Tetragonal Co4FePt3 from first principles

This crystal was modelled from NiFe (P4/mmm) by replacing 75% of the Fe by Pt in an ordered pattern, then replacing Ni by Co.

We optimised the atoms and lattice with plane-wave PBEsol, keeping the symmetry. For comparison we relaxed it with the machine-learned potential PET-OMat-S.

Computing times, on virtual CPUs of a shared Intel Xeon (Granite Rapids) server
Method | k-points | One run
PBEsol | 9×9×9 | 3.3 min on 2 CPUs
PET-OMat-S | n/a | under 1 s on 1 CPU
One run is the wall time to compute the 8-atom cell from scratch, at fixed geometry with those k-points, plus any analysis of its bands, orbitals and charges, which differs between methods.

The density of states is a broadened average over interpolated bands, and can be 20% or more from the value at the Fermi level itself. In a related crystal, the density of states at E_F still moved on a denser k-mesh. Bulk Co4FePt3 was computed with parallel spins. At its relaxed geometry under PBEsol, the lower of two antiparallel starts ends about 80 meV per magnetic atom higher, and no other order was tried.

The crystal is tetragonal (I4/mmm). Its primitive cell in POSCAR format:
Co4FePt3
1.0
0 5.2505 0
-5.2505 0 0
2.6253 2.6253 3.6255
Pt Fe Co
3 1 4
Direct
0 0 0
0 0.5 0
0.5 0 0
0.5 0.5 0
0 0 0.5
0 0.5 0.5
0.5 0 0.5
0.5 0.5 0.5

Formation energy (eV/atom): PBEsol gives −0.061, PET-OMat-S gives −0.088
Spin moment per atom (μB): PBEsol gives 1.36
Volume per atom (Å³): PBEsol gives 12.49, PET-OMat-S gives 12.98
Bulk modulus (GPa): PET-OMat-S gives 152
Density of states at E_F (states/eV per atom): PBEsol gives 1.14

It has no band gap in PBEsol, and the states at the Fermi level are mainly Co d. The force field EAM disagrees on the bulk modulus, giving 206 GPa.

At 0 K, PET-OMat-S finds no imaginary vibration in a supercell of 64 atoms.